Relaxed structures: Ta3B4

In Ta3B4, one Ta atom in 15 (7-fold site) was replaced by Ca, In or Pb. All runs used one cell of 35 atoms, in which the atoms and the lattice relaxed.

Ta3B4 (Immm), relaxed in HSEsol:
{"group": "Immm", "cell": {"a": 3.119, "b": 3.262, "c": 13.921}, "sites": [["B", "4i", 0, 0, 0.4357], ["B", "4j", 0, 0.5, 0.1338], ["Ta", "2a", 0, 0, 0], ["Ta", "4j", 0, 0.5, 0.3149]]}

Ca substituting for Ta (7-fold site) in Ta3B4 (Immm), 1 in 15, relaxed in r2SCAN:
35
Lattice="6.2643 -3.3143 0 3.1314 6.6271 0 4.6979 1.6564 7.0487" pbc="T T T"
Ta 6.259 -3.306 0
Ta 6.27 -0.009 0
B 4.693 -1.649 0.904
B 1.571 1.648 0.904
B 4.7 1.635 0.891
B 7.83 1.656 0.896
B 4.695 4.991 0.891
B 3.122 1.621 1.832
B 6.28 1.628 1.834
B 9.38 1.684 1.834
B 6.274 5.005 1.832
B 6.264 -1.657 1.868
Ta 4.705 -0.005 2.612
Ta 7.828 -0.007 2.606
Ta 7.832 3.319 2.606
Ta 4.691 6.632 2.612
Ca 4.698 3.313 2.676
Ta 9.396 4.97 4.449
Ta 9.378 -1.671 4.468
Ta 6.271 1.643 4.457
Ta 9.389 1.669 4.457
Ta 6.282 4.984 4.468
B 7.823 0.007 5.166
B 4.698 3.313 5.246
B 7.837 3.305 5.166
B 10.966 3.316 5.17
B 7.825 6.624 5.17
B 9.4 3.307 6.141
B 12.528 3.313 6.143
B 9.391 6.633 6.141
B 9.394 0.005 6.151
B 6.266 3.307 6.151
Ta 7.83 1.656 7.038
Ta 7.835 4.963 7.048
Ta 10.956 4.977 7.048

Ca substituting for Ta (7-fold site) in Ta3B4 (Immm), 1 in 15, relaxed in PBEsol:
35
Lattice="6.2457 -3.2973 0 3.1225 6.5939 0 4.6841 1.6483 7.0226" pbc="T T T"
Ta 6.241 -3.29 0
Ta 6.251 -0.007 0
Ta 3.128 3.29 0
Ta 6.24 3.303 0
B 4.68 -1.641 0.902
B 1.566 1.641 0.902
B 4.687 1.629 0.89
B 7.807 1.648 0.895
B 4.681 4.965 0.89
B 3.113 1.615 1.83
B 6.26 1.622 1.832
B 9.354 1.674 1.832
B 6.255 4.979 1.83
B 6.246 -1.649 1.863
Ta 4.69 -0.005 2.604
Ta 7.804 -0.006 2.599
Ta 7.81 3.302 2.599
Ta 4.678 6.599 2.604
Ca 4.684 3.297 2.663
Ta 9.351 -1.661 4.446
Ta 6.252 1.636 4.436
Ta 9.362 1.66 4.436
Ta 9.368 4.945 4.43
Ta 6.263 4.957 4.446
B 7.801 0.007 5.144
B 7.812 3.289 5.144
B 10.934 3.298 5.148
B 7.802 6.592 5.148
B 4.684 3.297 5.225
B 9.365 0.005 6.127
B 6.249 3.291 6.127
B 9.373 3.291 6.117
B 12.491 3.296 6.119
B 9.364 6.599 6.117
Ta 7.807 1.648 7.013

In substituting for Ta (7-fold site) in Ta3B4 (Immm), 1 in 15, relaxed in r2SCAN:
35
Lattice="6.2384 -3.3126 0 3.1188 6.6244 0 4.6786 1.6559 7.0465" pbc="T T T"
Ta 6.234 -3.308 0
Ta 6.243 -0.005 0
Ta 3.129 3.308 0
Ta 6.228 3.316 0
B 4.671 -1.653 0.901
B 4.683 1.63 0.882
B 1.567 1.653 0.901
B 7.798 1.656 0.898
B 4.675 4.994 0.882
B 3.119 1.608 1.821
B 6.25 1.612 1.832
B 9.346 1.699 1.832
B 6.238 5.016 1.821
B 6.238 -1.656 1.865
Ta 4.686 -0.016 2.611
Ta 7.823 -0.007 2.604
Ta 7.773 3.318 2.604
Ta 4.672 6.64 2.611
In 4.679 3.312 2.751
Ta 6.241 1.639 4.45
Ta 9.355 1.672 4.45
Ta 9.357 4.968 4.446
Ta 9.342 -1.667 4.466
Ta 6.253 4.979 4.466
B 7.79 0.008 5.16
B 7.806 3.304 5.16
B 10.922 3.32 5.162
B 7.792 6.616 5.162
B 4.679 3.312 5.287
B 9.352 0.006 6.143
B 6.243 3.306 6.143
B 9.362 3.309 6.132
B 12.476 3.312 6.141
B 9.353 6.627 6.132
Ta 7.798 1.656 7.028

In substituting for Ta (7-fold site) in Ta3B4 (Immm), 1 in 15, relaxed in PBEsol:
35
Lattice="6.2207 -3.297 0 3.11 6.5934 0 4.6654 1.6482 7.0237" pbc="T T T"
Ta 6.216 -3.293 -0.001
Ta 6.225 -0.004 -0.001
Ta 3.12 3.293 0
Ta 6.21 3.3 0
B 4.658 -1.646 0.9
B 1.562 1.646 0.9
B 4.669 1.621 0.88
B 7.776 1.648 0.897
B 4.661 4.973 0.88
B 3.109 1.6 1.818
B 6.233 1.604 1.83
B 9.318 1.693 1.83
B 6.221 4.994 1.818
B 6.221 -1.649 1.86
Ta 4.672 -0.017 2.605
Ta 7.799 -0.006 2.598
Ta 7.752 3.303 2.598
Ta 4.659 6.61 2.605
In 4.665 3.297 2.739
Ta 9.316 -1.659 4.449
Ta 6.223 1.632 4.433
Ta 9.328 1.664 4.433
Ta 9.331 4.945 4.43
Ta 6.235 4.955 4.449
B 7.769 0.007 5.141
B 7.783 3.289 5.141
B 10.891 3.303 5.142
B 7.77 6.586 5.142
B 4.665 3.297 5.269
B 9.325 0.005 6.123
B 6.226 3.291 6.123
B 9.335 3.294 6.112
B 12.441 3.296 6.12
B 9.326 6.596 6.112
Ta 7.776 1.648 7.006

Pb substituting for Ta (7-fold site) in Ta3B4 (Immm), 1 in 15, relaxed in r2SCAN:
35
Lattice="6.2272 -3.3333 0 3.1137 6.6667 0 4.6705 1.6667 7.0895" pbc="T T T"
Ta 6.219 -3.319 0.004
Ta 6.235 -0.015 0.004
B 4.66 -1.668 0.905
B 4.676 1.607 0.874
B 1.567 1.668 0.905
B 7.784 1.667 0.9
B 4.665 5.059 0.874
B 3.115 1.586 1.795
B 6.246 1.588 1.817
B 9.322 1.746 1.817
B 6.226 5.081 1.795
B 6.227 -1.667 1.873
Ta 4.676 -0.043 2.614
Ta 7.81 -0.008 2.615
Ta 7.758 3.341 2.615
Ta 4.665 6.709 2.614
Pb 4.67 3.333 2.838
Ta 9.321 -1.687 4.512
Ta 6.229 1.64 4.483
Ta 9.339 1.694 4.483
Ta 6.248 5.02 4.512
Ta 9.341 5 4.476
B 7.776 0.008 5.19
B 7.792 3.325 5.19
B 10.903 3.34 5.198
B 7.779 6.66 5.198
B 4.67 3.333 5.387
B 9.33 0.007 6.188
B 6.239 3.327 6.188
B 9.347 3.33 6.168
B 12.455 3.333 6.182
B 9.335 6.67 6.168
Ta 7.784 1.667 7.049
Ta 7.798 4.992 7.088
Ta 10.883 5.009 7.088

Pb substituting for Ta (7-fold site) in Ta3B4 (Immm), 1 in 15, relaxed in PBEsol:
35
Lattice="6.2133 -3.315 0 3.1072 6.6308 0 4.6602 1.6579 7.0652" pbc="T T T"
Ta 6.206 -3.303 0.003
Ta 6.22 -0.012 0.003
Ta 3.12 3.308 0
Ta 6.2 3.323 0
B 4.651 -1.66 0.903
B 4.666 1.599 0.872
B 1.562 1.66 0.903
B 7.767 1.658 0.898
B 4.655 5.032 0.872
B 3.105 1.578 1.795
B 6.234 1.58 1.816
B 9.3 1.736 1.816
B 6.216 5.053 1.795
B 6.213 -1.657 1.867
Ta 4.667 -0.04 2.608
Ta 7.789 -0.007 2.608
Ta 7.745 3.324 2.608
Ta 4.654 6.671 2.608
Pb 4.66 3.316 2.82
Ta 9.3 -1.676 4.493
Ta 6.216 1.632 4.466
Ta 9.318 1.684 4.466
Ta 6.234 4.993 4.493
Ta 9.321 4.973 4.459
B 7.76 0.008 5.17
B 7.774 3.308 5.17
B 10.878 3.322 5.177
B 7.763 6.625 5.177
B 4.66 3.316 5.364
B 9.326 3.313 6.146
B 9.315 6.634 6.146
B 9.308 0.007 6.166
B 6.226 3.31 6.166
B 12.427 3.316 6.16
Ta 7.767 1.658 7.029

Pb substituting for Ta (7-fold site) in Ta3B4 (Immm), 1 in 15, relaxed in HSEsol:
35
Lattice="6.1998 -3.3074 0 3.1004 6.6156 0 4.6501 1.6541 7.0336" pbc="T T T"
Ta 6.194 -3.295 0.004
Ta 6.206 -0.012 0.004
Ta 3.114 3.3 -0.001
Ta 6.187 3.316 -0.001
B 4.639 -1.656 0.899
B 4.655 1.598 0.869
B 1.561 1.656 0.899
B 7.75 1.654 0.895
B 4.645 5.017 0.869
B 3.102 1.576 1.791
B 6.218 1.579 1.813
B 9.283 1.73 1.813
B 6.199 5.04 1.791
B 6.2 -1.654 1.863
Ta 4.657 -0.043 2.597
Ta 7.778 -0.007 2.596
Ta 7.722 3.315 2.596
Ta 4.644 6.659 2.597
Pb 4.65 3.308 2.81
Ta 6.2 1.63 4.444
Ta 9.3 1.679 4.444
Ta 9.3 4.962 4.44
Ta 9.28 -1.671 4.471
Ta 6.22 4.979 4.471
B 7.741 0.009 5.144
B 7.759 3.3 5.144
B 10.855 3.314 5.149
B 7.745 6.61 5.149
B 4.65 3.308 5.338
B 9.289 0.007 6.138
B 6.211 3.302 6.138
B 9.306 3.305 6.118
B 12.4 3.308 6.131
B 9.294 6.619 6.118
Ta 7.75 1.654 6.996
